Hf2TaMo3 (Cmm2)

This crystal was modelled from Ti2TaMo3 (Cmm2; itself made from Mo by substitution) by replacing Ti by Hf.

Structure relaxed by r2SCAN in a DFT program. Relaxed separately: PBEsol.

Computing times, on virtual CPUs of a shared Intel Xeon server
Method | k-points | One run
r2SCAN | 14×14×3 | 3.3 min on 1 CPU
PBEsol | 14×14×3 | 2 min on 1 CPU
r2SCAN+SOC | 14×14×3 | 4.1 min on 2 CPUs
HSE06 | 11×11×3 | 2 min on 6 CPUs
One run is the wall time to compute the 6-atom cell from scratch, at fixed geometry with those k-points, plus any analysis of its bands, orbitals and charges, which differs between methods.

The plasma energy is the unscreened one, from the bands' slopes on the Fermi surface, which was sampled on a fine grid of its own, and not on the k-mesh. It is not the plasmon's energy, which is shifted by transitions between bands. Among metals that have been measured, Drude fits to optical data mostly come within 10% of such values for simple and noble metals. They are up to about 40% lower for transition metals and their compounds, and lower still for strongly correlated ones. The mean over directions is a root mean square. Spin-orbit coupling can matter with Hf and Ta: in tests on metals with 5d elements, it lowered the plasma energy by 5% typically and 17% at most. The resistivity is only the part that phonons cause in a perfect, ordered crystal, by the Boltzmann equation with harmonic phonons and no thermal expansion. In tests, half of 74 compounds measured 1.1 to 2 times r2SCAN's value, or 1.2 to 2.1 times PBEsol's, in part from their defects. A quarter measured more, carbides often several times as much, and a few about a third less than was computed. Spin-orbit coupling is left out, and can matter with Hf or Ta: in tests with Ta, W, Re, Ir and Pt, leaving it out put the resistivity 4 to 36% low. The mean over directions is the inverse of the mean conductivity, and is near a polycrystal's value.

The crystal is orthorhombic (Cmm2). Its primitive cell in POSCAR format:
Hf2TaMo3
1.0
1.6253 -2.4306 0
1.6253 2.4306 0
0 0 13.5501
Hf Mo Ta
2 3 1
Direct
0 0 0.0073
0.5 0.5 0.4988
0.5 0.5 0.1786
0 0 0.326
0 0 0.6685
0.5 0.5 0.8209

At 0 K, r2SCAN finds no imaginary vibration in a supercell of 300 atoms. In r2SCAN it is unstable against its elements.

Property | r2SCAN | PBEsol
Formation energy (eV/atom) | 0.063 | 0.049
Volume per atom (Å³) | 17.84 | 17.38
Resistivity from phonons at 300 K (mean over directions), in μΩ cm | 28.0 | 24.8
Drude plasma energy (mean over directions), in eV | 5.88 | 6.19

It has no band gap in r2SCAN, and the states at the Fermi level are mainly Hf d and Mo d. It has none in HSE06 either.